Relaxed structures: Hf3Zr3RhSb2

In Hf3Zr3RhSb2, one Hf atom in 9 was replaced by Sc or Ta. All runs used one cell of 27 atoms, in which the atoms and the lattice relaxed.

Hf3Zr3RhSb2 (P31m), relaxed in r2SCAN (VASP):
{"group": "P31m", "cell": {"a": 7.816, "c": 3.634}, "sites": [["Hf", "3c", 0, 0.7545, 0], ["Rh", "1a", 0, 0, 0.4999], ["Sb", "2b", "1/3", "2/3", 0], ["Zr", "3c", 0, 0.4049, 0.5]]}

Hf3Zr3RhSb2 (P31m), relaxed in PBEsol (VASP):
{"group": "P31m", "cell": {"a": 7.759, "c": 3.589}, "sites": [["Hf", "3c", 0, 0.7527, 0.9999], ["Rh", "1a", 0, 0, 0.4998], ["Sb", "2b", "1/3", "2/3", 0.0001], ["Zr", "3c", 0, 0.4047, 0.5001]]}

Sc substituting for Hf in Hf3Zr3RhSb2 (P31m), 1 in 9, relaxed in r2SCAN (VASP):
27
Lattice="3.9114 -6.7747 -3.6428 -7.8052 0.0103 -3.643 3.8937 6.7646 -3.643" pbc="T T T"
Zr -1.585 -2.749 -9.097
Rh -0.002 0.003 -9.104
Zr 3.173 -0.002 -9.097
Zr -1.576 2.73 -9.086
Hf -2.935 -5.099 -7.276
Hf 0.962 -1.666 -7.321
Hf -1.927 0.005 -7.297
Hf 5.883 -0.008 -7.276
Hf 0.959 1.672 -7.297
Hf -2.95 5.109 -7.247
Zr 2.34 -4.054 -5.481
Zr -1.584 -2.734 -5.484
Zr -4.645 0.015 -5.454
Rh -0.004 0.008 -5.5
Zr 3.159 0.005 -5.484
Zr -1.578 2.733 -5.468
Zr 2.31 4.03 -5.454
Sb 0.014 -4.497 -3.645
Sb 3.888 -2.261 -3.645
Sb -3.895 -2.243 -3.645
Sc 0.957 -1.657 -3.65
Hf -1.899 0.006 -3.642
Hf 0.945 1.648 -3.642
Sb -3.899 2.259 -3.639
Sb 3.89 2.252 -3.645
Sb -0.006 4.506 -3.639
Rh 0.005 -0.009 -1.79

Sc substituting for Hf in Hf3Zr3RhSb2 (P31m), 1 in 9, relaxed in PBEsol (VASP):
27
Lattice="3.8831 -6.7258 -3.5945 -7.7523 0.008 -3.5943 3.8692 6.7177 -3.5943" pbc="T T T"
Zr -1.572 -2.727 -8.975
Rh -0.002 0.003 -8.983
Zr 3.147 -0.002 -8.975
Zr -1.563 2.708 -8.967
Hf -2.91 -5.053 -7.183
Hf 0.961 -1.665 -7.214
Hf -1.927 0.003 -7.195
Hf 5.831 -0.006 -7.183
Hf 0.96 1.67 -7.195
Hf -2.923 5.062 -7.159
Zr 2.324 -4.026 -5.406
Zr -1.575 -2.714 -5.411
Zr -4.614 0.013 -5.382
Rh -0.003 0.005 -5.419
Zr 3.138 0.007 -5.411
Zr -1.567 2.714 -5.395
Zr 2.296 4.003 -5.382
Sb 0.013 -4.463 -3.597
Sb -3.871 -2.23 -3.597
Sb 3.859 -2.243 -3.597
Sc 0.958 -1.66 -3.601
Hf -1.902 0.003 -3.594
Hf 0.948 1.649 -3.594
Sb -3.873 2.242 -3.59
Sb 3.866 2.237 -3.597
Sb -0.005 4.475 -3.59
Rh 0.005 -0.009 -1.774

Ta substituting for Hf in Hf3Zr3RhSb2 (P31m), 1 in 9, relaxed in r2SCAN (VASP):
27
Lattice="3.8926 -6.7422 -3.6346 -7.7867 -0.0003 -3.6356 3.8937 6.7434 -3.6356" pbc="T T T"
Zr -1.578 -2.72 -9.096
Rh -0.013 0.022 -9.088
Zr 3.145 0.007 -9.096
Zr -1.594 2.761 -9.111
Hf -2.957 -5.091 -7.303
Sb -0.014 -4.493 -7.276
Sb -3.891 -2.242 -7.266
Sb 3.898 -2.234 -7.276
Hf 0.954 -1.653 -7.286
Hf 5.887 0.015 -7.303
Sb -3.89 2.244 -7.269
Sb 3.887 2.249 -7.266
Sb 0.002 4.49 -7.269
Hf -2.939 5.09 -7.252
Hf -1.898 0.001 -7.24
Hf 0.948 1.645 -7.24
Zr -4.653 -0.016 -5.462
Zr 2.341 4.022 -5.462
Zr 2.297 -3.979 -5.44
Zr -1.556 -2.728 -5.434
Rh 0.021 -0.036 -5.402
Zr 3.14 -0.016 -5.434
Zr -1.579 2.735 -5.443
Ta 0.978 -1.693 -3.636
Hf -1.919 0.002 -3.634
Hf 0.958 1.663 -3.634
Rh 0.019 -0.032 -1.871

Ta substituting for Hf in Hf3Zr3RhSb2 (P31m), 1 in 9, relaxed in PBEsol (VASP):
27
Lattice="3.8662 -6.6965 -3.5898 -7.7323 0.0006 -3.5906 3.8656 6.6966 -3.5906" pbc="T T T"
Zr -1.568 -2.7 -8.981
Rh -0.011 0.018 -8.977
Zr 3.122 0.008 -8.981
Zr -1.581 2.738 -8.993
Hf -2.928 -5.043 -7.208
Sb -3.869 -2.227 -7.176
Hf 0.955 -1.654 -7.192
Hf -1.899 0.001 -7.157
Hf 5.832 0.014 -7.208
Hf 0.948 1.645 -7.157
Sb -3.865 2.228 -7.178
Sb 3.863 2.237 -7.176
Sb 0.003 4.461 -7.178
Hf -2.911 5.042 -7.167
Zr 2.284 -3.957 -5.376
Zr -1.544 -2.705 -5.369
Zr -4.624 -0.016 -5.396
Zr 3.115 -0.015 -5.369
Zr -1.566 2.712 -5.378
Zr 2.326 3.996 -5.396
Rh 0.02 -0.034 -5.341
Ta 0.973 -1.685 -3.59
Hf -1.916 0.002 -3.589
Hf 0.956 1.66 -3.589
Sb -3.878 2.232 -3.597
Sb 0.006 4.475 -3.597
Rh 0.018 -0.031 -1.841
